Monoclinic Ga3Te4 from first principles

This crystal was derived from Sc3Te4 (C2/m) by replacing Sc by Ga.

We optimised the atoms and lattice with plane-wave r2SCAN in VASP, keeping the symmetry. For comparison we relaxed it with PBEsol (VASP) and the machine-learned potential PET-OMat-S.

Computing times, on virtual CPUs of a shared Intel Xeon server
Method | k-points | One run
r2SCAN (VASP) | 10×6×10 | not given
r2SCAN (GPAW) | 10×6×10 | 6.4 min on 8 CPUs
PBEsol (VASP) | 10×6×10 | not given
SCAN (VASP) | 10×6×10 | not given
rMS-RPBEl (VASP) | 10×6×10 | not given
PET-OMat-S | n/a | under 1 s on 1 CPU
One run is the wall time to compute the 7-atom cell from scratch, at fixed geometry with those k-points, plus any analysis of its bands, orbitals and charges, which differs between methods.

The cell's proportions changed by 27% as it relaxed. The density of states is a broadened average over interpolated bands, and can be 20% or more from the value at the Fermi level itself.

The crystal is monoclinic (C2/m). Its primitive cell in extended XYZ format, in Å:
7
Lattice="0 4.2437 0 -2.4361 0 6.8355 6.872 -2.1219 0.7222" pbc="T T T"
Ga 0 0 0
Ga 3.367 0 2.922
Ga 1.069 2.122 4.636
Te 0.635 0 2.995
Te 3.801 2.122 4.562
Te 4.932 0 0.858
Te -0.496 2.122 6.7

Property | r2SCAN | PBEsol | PET-OMat-S
Formation energy (eV/atom) | −0.250 | −0.189 | −0.213
Volume per atom (Å³) | 29.54 | 27.49 | 30.72
Density of states at E_F (states/eV per atom) | 0.23 | 0.24 | n/a

It has no band gap in r2SCAN, and the states at the Fermi level are mainly Te p and Ga s.

At 0 K, PET-OMat-S finds almost no stiffness against one strain.